Relaxed structures: SnSi5

In SnSi5, every Sn atom was replaced by Ge or Pb. Each began in the structure of SnSi5, and the atoms and the lattice relaxed within its symmetry.

GeSi5 (Fmm2), relaxed in r2SCAN (VASP):
{"group": "Fmm2", "cell": {"a": 3.866, "b": 9.428, "c": 28.497}, "sites": [["Ge", "4a", 0, 0, 0.3938], ["Ge", "4a", 0, 0, 0.7259], ["Si", "4a", 0, 0, 0.0597], ["Si", "4a", 0, 0, 0.2745], ["Si", "4a", 0, 0, 0.6065], ["Si", "4a", 0, 0, 0.9423], ["Si", "8c", 0, 0.1792, 0.0009], ["Si", "8c", 0, 0.1797, 0.6649], ["Si", "8c", 0, 0.1798, 0.3328]]}

GeSi5 (Fmm2), relaxed in PBEsol (VASP):
{"group": "Fmm2", "cell": {"a": 3.863, "b": 9.422, "c": 28.495}, "sites": [["Ge", "4a", 0, 0, 0.2741], ["Ge", "4a", 0, 0, 0.6062], ["Si", "4a", 0, 0, 0.0576], ["Si", "4a", 0, 0, 0.3935], ["Si", "4a", 0, 0, 0.7255], ["Si", "4a", 0, 0, 0.9403], ["Si", "8c", 0, 0.1792, 0.9991], ["Si", "8c", 0, 0.1796, 0.3351], ["Si", "8c", 0, 0.1796, 0.6672]]}

PbSi5 (Fmm2), relaxed in PBEsol (VASP):
{"group": "Fmm2", "cell": {"a": 3.964, "b": 9.615, "c": 30.246}, "sites": [["Pb", "4a", 0, 0, 0.397], ["Pb", "4a", 0, 0, 0.7225], ["Si", "4a", 0, 0, 0.0606], ["Si", "4a", 0, 0, 0.2786], ["Si", "4a", 0, 0, 0.6035], ["Si", "4a", 0, 0, 0.9533], ["Si", "8c", 0, 0.181, 0.0067], ["Si", "8c", 0, 0.1835, 0.33], ["Si", "8c", 0, 0.1838, 0.6556]]}

GeSi5 (Fmm2), held on the lattice of SnSi5, relaxed in r2SCAN (VASP):
{"group": "Fmm2", "cell": {"a": 3.961, "b": 9.56, "c": 29.757}, "sites": [["Ge", "4a", 0, 0, 0.3937], ["Ge", "4a", 0, 0, 0.7259], ["Si", "4a", 0, 0, 0.0597], ["Si", "4a", 0, 0, 0.2746], ["Si", "4a", 0, 0, 0.6065], ["Si", "4a", 0, 0, 0.9425], ["Si", "8c", 0, 0.1781, 0.001], ["Si", "8c", 0, 0.1788, 0.6648], ["Si", "8c", 0, 0.1788, 0.3327]]}

GeSi5 (Fmm2), held on the lattice of SnSi5, relaxed in PBEsol (VASP):
{"group": "Fmm2", "cell": {"a": 3.958, "b": 9.542, "c": 29.712}, "sites": [["Ge", "4a", 0, 0, 0.2741], ["Ge", "4a", 0, 0, 0.6063], ["Si", "4a", 0, 0, 0.0576], ["Si", "4a", 0, 0, 0.3935], ["Si", "4a", 0, 0, 0.7254], ["Si", "4a", 0, 0, 0.9403], ["Si", "8c", 0, 0.178, 0.999], ["Si", "8c", 0, 0.1786, 0.3352], ["Si", "8c", 0, 0.1787, 0.6673]]}
